Crystal record: HfZr2S6 (P-3m1)

HfZr2S6 was modelled from HfZr2O6 (P-3m1; itself made from ZrO2 by substitution) by replacing O by S.

Method
We optimised the atoms and lattice with plane-wave PBEsol in VASP, keeping the symmetry. For comparison we relaxed it with the machine-learned potential MACE-MPA-0.

Computing times, on virtual CPUs of a shared server
Method | k-points | One run
PBEsol (VASP) | 9×9×3 | 2.4 min on 1 CPU
SCAN (VASP) | 9×9×3 | 7.2 min on 2 CPUs
MACE-MPA-0 | n/a | under 1 s on 1 CPU
One run is the wall time to compute the 9-atom cell from scratch, at fixed geometry with those k-points, plus any analysis of its bands, orbitals and charges, which differs between methods.

The cell's proportions changed by 32% as it relaxed. The formation energy's elemental references include the S8 molecule.

Properties
Property | PBEsol | MACE-MPA-0
Formation energy (eV/atom) | −1.368 | −1.340
Volume per atom (Å³) | 18.38 | 18.43
Bulk modulus (GPa) | n/a | 84
Highest TO phonon at Γ (cm⁻¹) | 324 | 328

It has no band gap in PBEsol.

Stability
At 0 K, PBEsol finds no imaginary vibration at the zone centre.

Structure
The crystal is trigonal (P-3m1). Its primitive cell in extended XYZ format, in Å:
9
Lattice="4.6873 0 0 -2.3436 4.0593 0 0 0 8.6939" pbc="T T T"
S 0 2.706 5.429
S 2.344 1.353 3.265
S 0 0 2.508
S 0 2.706 0.341
S 2.344 1.353 8.353
S 0 0 6.186
Zr 2.344 1.353 5.802
Zr 0 2.706 2.892
Hf 0 0 0

Hf has 8 S at 2.51 to 2.73 Å; Zr has 8 S at 2.54 to 2.73 Å.